Ti3Ta2NbFe3Ru3 (Cmm2)

Ti3Ta2NbFe3Ru3 was built from TiNbMnRu (P4mm) by replacing 66.7% of the Nb by Ta in an ordered pattern, then replacing Mn by Fe.

How was it computed?
Structure relaxed by r2SCAN in a DFT program. Relaxed separately: PBEsol and the machine-learned potential PET-OMat-S.

Computing times, on virtual CPUs of a shared AMD EPYC server
Method | k-points | One run
r2SCAN | 7×5×7 | 2.5 min on 2 CPUs
PBEsol | 7×5×7 | 98 s on 2 CPUs
r2SCAN+rVV10 | 7×5×7 | 1.7 min on 2 CPUs
PET-OMat-S | n/a | under 1 s on 1 CPU
One run is the wall time to compute the 12-atom cell from scratch, at fixed geometry with those k-points, plus any analysis of its bands, orbitals and charges, which differs between methods.

r2SCAN tends to overstate a metal's moments. Bulk Ti3Ta2NbFe3Ru3 was computed with parallel spins. At its relaxed geometry under PBEsol, the lower of two antiparallel starts ends about 15 meV per magnetic atom higher, and no other order was tried. That test may not hold for r2SCAN, which finds much larger moments.

Where are the atoms?
Orthorhombic, Cmm2 (No. 35), with a = 4.347 Å, b = 13.041 Å, c = 6.137 Å
Ti 2a (0, 0, 0.999), 4e (0, 0.3334, 0.000)
Fe 2b (0, 1/2, 0.238), 4e (0, 0.1672, 0.239)
Nb 2a (0, 0, 0.482)
Ta 4e (0, 0.3331, 0.484)
Ru 2b (0, 1/2, 0.747), 4e (0, 0.1669, 0.747)

What is known of its stability?
At 0 K, r2SCAN finds no imaginary vibration at the zone centre.

What does the calculation predict?
Property | Method and value
Formation energy (eV/atom) | r2SCAN gives −0.382, PBEsol gives −0.412, PET-OMat-S gives −0.394
Spin moment per atom (μB) | r2SCAN gives 0.23, PBEsol gives 0.18
Volume per atom (Å³) | r2SCAN gives 14.50, PBEsol gives 14.05, PET-OMat-S gives 14.59
Bulk modulus (GPa) | PBEsol gives 227, PET-OMat-S gives 197

It has no band gap in r2SCAN.